Relaxed structures: W2MoSi6

In W2MoSi6, every Mo atom was replaced by V, Nb or Ta. Each began in the structure of W2MoSi6, and the atoms and the lattice relaxed within its symmetry.

W2MoSi6 (Fmmm), relaxed in r2SCAN+SOC:
{"group": "Fmmm", "cell": {"a": 4.538, "b": 7.806, "c": 13.611}, "sites": [["Mo", "4b", 0, 0, 0.5], ["Si", "8h", 0, 0.1648, 0], ["Si", "16m", 0, 0.1651, 0.3336], ["W", "8i", 0, 0, 0.1664]]}

W2VSi6 (Fmmm), relaxed in r2SCAN:
{"group": "Fmmm", "cell": {"a": 4.504, "b": 7.79, "c": 13.501}, "sites": [["Si", "8h", 0, 0.1664, 0], ["Si", "16m", 0, 0.1648, 0.3356], ["V", "4b", 0, 0, 0.5], ["W", "8i", 0, 0, 0.1668]]}

W2VSi6 (Fmmm), relaxed in PBEsol:
{"group": "Fmmm", "cell": {"a": 4.493, "b": 7.799, "c": 13.467}, "sites": [["Si", "8h", 0, 0.1665, 0], ["Si", "16m", 0, 0.1649, 0.3356], ["V", "4b", 0, 0, 0.5], ["W", "8i", 0, 0, 0.1668]]}

W2VSi6 (Fmmm), relaxed in r2SCAN+SOC:
{"group": "Fmmm", "cell": {"a": 4.504, "b": 7.788, "c": 13.5}, "sites": [["Si", "8h", 0, 0.1665, 0], ["Si", "16m", 0, 0.1648, 0.3357], ["V", "4b", 0, 0, 0.5], ["W", "8i", 0, 0, 0.1668]]}

W2NbSi6 (Fmmm), relaxed in r2SCAN:
{"group": "Fmmm", "cell": {"a": 4.569, "b": 7.92, "c": 13.712}, "sites": [["Nb", "4b", 0, 0, 0.5], ["Si", "8h", 0, 0.1659, 0], ["Si", "16m", 0, 0.1659, 0.3325], ["W", "8i", 0, 0, 0.1676]]}

W2NbSi6 (Fmmm), relaxed in r2SCAN+SOC:
{"group": "Fmmm", "cell": {"a": 4.57, "b": 7.918, "c": 13.71}, "sites": [["Nb", "4b", 0, 0, 0.5], ["Si", "8h", 0, 0.1659, 0], ["Si", "16m", 0, 0.1659, 0.3326], ["W", "8i", 0, 0, 0.1677]]}

W2TaSi6 (Fmmm), relaxed in r2SCAN:
{"group": "Fmmm", "cell": {"a": 4.57, "b": 7.905, "c": 13.706}, "sites": [["Si", "8h", 0, 0.1662, 0], ["Si", "16m", 0, 0.1659, 0.3325], ["Ta", "4b", 0, 0, 0.5], ["W", "8i", 0, 0, 0.1676]]}

W2TaSi6 (Fmmm), relaxed in PBEsol:
{"group": "Fmmm", "cell": {"a": 4.556, "b": 7.914, "c": 13.665}, "sites": [["Si", "8h", 0, 0.1664, 0], ["Si", "16m", 0, 0.1661, 0.3326], ["Ta", "4b", 0, 0, 0.5], ["W", "8i", 0, 0, 0.1676]]}

W2TaSi6 (Fmmm), relaxed in r2SCAN+SOC:
{"group": "Fmmm", "cell": {"a": 4.57, "b": 7.902, "c": 13.704}, "sites": [["Si", "8h", 0, 0.1662, 0], ["Si", "16m", 0, 0.1659, 0.3326], ["Ta", "4b", 0, 0, 0.5], ["W", "8i", 0, 0, 0.1676]]}
